Crystal record: VNbC2 (P-6m2)

The starting structure is that of NbN (P-6m2), with half of the Nb replaced by V and N replaced by C in one ordered arrangement.

The geometry is from PBE (GPAW, 500 eV cutoff) under symmetry constraints. Single-point runs followed with r2SCAN (VASP). Values from the machine-learned potential PET-OMat-S and LDA (Quantum ESPRESSO) follow a separate relaxation.

Computing times, on virtual CPUs of a shared server
Method | k-points | One run
PBE (GPAW) | 14×14×7 | 1.9 min on 2 CPUs
LDA (Quantum ESPRESSO) | 14×14×7 | not given
r2SCAN (VASP) | 14×14×7 | not given
PET-OMat-S | n/a | under 1 s on 1 CPU
One run is the wall time to compute the 4-atom cell from scratch, at fixed geometry with those k-points, plus any analysis of its bands, orbitals and charges, which differs between methods.

The density of states is a broadened average over interpolated bands, and can be 20% or more from the value at the Fermi level itself. The formation energy's elemental references include diamond-cubic C. The Fermi velocity is from interpolated bands, which at times puts it 10 to 20% too low. Bulk VNbC2 was computed with parallel spins. At its relaxed geometry under PBE, the lower of two antiparallel starts ends within 15 meV per magnetic atom, so the true order is left open. The k-mesh alone can make changes of about 3% in the density of states, so its trend here is hardly resolved.

Property | Method and value
Formation energy (eV/atom) | PBE gives −0.129, PET-OMat-S gives −0.144
Spin moment per atom (μB) | PBE gives 0.17, r2SCAN gives 0.33, LDA gives 0.00
Volume per atom (Å³) | PBE gives 10.51, PET-OMat-S gives 10.46
Bulk modulus (GPa) | PET-OMat-S gives 292
Density of states at E_F (states/eV per atom) | PBE gives 0.77, r2SCAN gives 0.49, LDA gives 0.93
Highest phonon at Γ (cm⁻¹) | PBE gives 665, PET-OMat-S gives 672
Mean Fermi velocity (10⁵ m/s) | PBE gives 2.9, r2SCAN gives 3.4, LDA gives 2.7

It has no band gap in PBE, and the states at the Fermi level are mainly V d and Nb d.

At 0 K, PBE finds no imaginary vibration at the zone centre.

The crystal is hexagonal (P-6m2). Its primitive cell in extended XYZ format, in Å:
4
Lattice="2.9631 0 0 -1.4815 2.5661 0 0 0 5.529" pbc="T T T"
C 0 1.711 4.231
C 0 1.711 1.298
V 1.482 0.855 0
Nb 1.482 0.855 2.765